Relaxed structures: Zr2InC

In Zr2InC, every Zr atom was replaced by Nb or Hf. Each began in the structure of Zr2InC, and the atoms and the lattice relaxed within its symmetry.

Zr2InC (R-3m), relaxed in LDA (VASP):
{"group": "R-3m", "cell": {"a": 3.309, "c": 22.157}, "sites": [["C", "3b", 0, 0, 0.5], ["In", "3a", 0, 0, 0], ["Zr", "6c", 0, 0, 0.2222]]}

Zr2InC (R-3m), relaxed in r2SCAN+rVV10 (VASP):
{"group": "R-3m", "cell": {"a": 3.353, "c": 22.463}, "sites": [["C", "3b", 0, 0, 0.5], ["In", "3a", 0, 0, 0], ["Zr", "6c", 0, 0, 0.222]]}

Zr2InC (R-3m), relaxed in TM (VASP):
{"group": "R-3m", "cell": {"a": 3.336, "c": 22.468}, "sites": [["C", "3b", 0, 0, 0.5], ["In", "3a", 0, 0, 0], ["Zr", "6c", 0, 0, 0.222]]}

Nb2InC (R-3m), relaxed in r2SCAN (our DFT code):
{"group": "R-3m", "cell": {"a": 3.188, "c": 21.741}, "sites": [["C", "3b", 0, 0, 0.5], ["In", "3a", 0, 0, 0], ["Nb", "6c", 0, 0, 0.2208]]}

Nb2InC (R-3m), relaxed in PBEsol (our DFT code):
{"group": "R-3m", "cell": {"a": 3.163, "c": 21.569}, "sites": [["C", "3b", 0, 0, 0.5], ["In", "3a", 0, 0, 0], ["Nb", "6c", 0, 0, 0.221]]}

Nb2InC (R-3m), relaxed in LDA (VASP):
{"group": "R-3m", "cell": {"a": 3.146, "c": 21.378}, "sites": [["C", "3b", 0, 0, 0.5], ["In", "3a", 0, 0, 0], ["Nb", "6c", 0, 0, 0.2214]]}

Nb2InC (R-3m), relaxed in r2SCAN+rVV10 (VASP):
{"group": "R-3m", "cell": {"a": 3.193, "c": 21.728}, "sites": [["C", "3b", 0, 0, 0.5], ["In", "3a", 0, 0, 0], ["Nb", "6c", 0, 0, 0.2214]]}

Nb2InC (R-3m), relaxed in TM (VASP):
{"group": "R-3m", "cell": {"a": 3.165, "c": 21.688}, "sites": [["C", "3b", 0, 0, 0.5], ["In", "3a", 0, 0, 0], ["Nb", "6c", 0, 0, 0.2211]]}

Hf2InC (R-3m), relaxed in LDA (VASP):
{"group": "R-3m", "cell": {"a": 3.263, "c": 21.834}, "sites": [["C", "3b", 0, 0, 0.5], ["Hf", "6c", 0, 0, 0.222], ["In", "3a", 0, 0, 0]]}

Hf2InC (R-3m), relaxed in r2SCAN+rVV10 (VASP):
{"group": "R-3m", "cell": {"a": 3.302, "c": 22.088}, "sites": [["C", "3b", 0, 0, 0.5], ["Hf", "6c", 0, 0, 0.2217], ["In", "3a", 0, 0, 0]]}

Hf2InC (R-3m), relaxed in TM (VASP):
{"group": "R-3m", "cell": {"a": 3.286, "c": 22.103}, "sites": [["C", "3b", 0, 0, 0.5], ["Hf", "6c", 0, 0, 0.2217], ["In", "3a", 0, 0, 0]]}

Nb2InC (R-3m), held on the lattice of Zr2InC, relaxed in r2SCAN (our DFT code):
{"group": "R-3m", "cell": {"a": 3.36, "c": 22.529}, "sites": [["C", "3b", 0, 0, 0.5], ["In", "3a", 0, 0, 0], ["Nb", "6c", 0, 0, 0.2158]]}

Nb2InC (R-3m), held on the lattice of Zr2InC, relaxed in PBEsol (our DFT code):
{"group": "R-3m", "cell": {"a": 3.327, "c": 22.354}, "sites": [["C", "3b", 0, 0, 0.5], ["In", "3a", 0, 0, 0], ["Nb", "6c", 0, 0, 0.2173]]}

Nb2InC (R-3m), held on the lattice of Zr2InC, relaxed in LDA (VASP):
{"group": "R-3m", "cell": {"a": 3.308, "c": 22.156}, "sites": [["C", "3b", 0, 0, 0.5], ["In", "3a", 0, 0, 0], ["Nb", "6c", 0, 0, 0.2179]]}

Nb2InC (R-3m), held on the lattice of Zr2InC, relaxed in r2SCAN+rVV10 (VASP):
{"group": "R-3m", "cell": {"a": 3.353, "c": 22.463}, "sites": [["C", "3b", 0, 0, 0.5], ["In", "3a", 0, 0, 0], ["Nb", "6c", 0, 0, 0.2179]]}

Nb2InC (R-3m), held on the lattice of Zr2InC, relaxed in TM (VASP):
{"group": "R-3m", "cell": {"a": 3.336, "c": 22.467}, "sites": [["C", "3b", 0, 0, 0.5], ["In", "3a", 0, 0, 0], ["Nb", "6c", 0, 0, 0.2175]]}
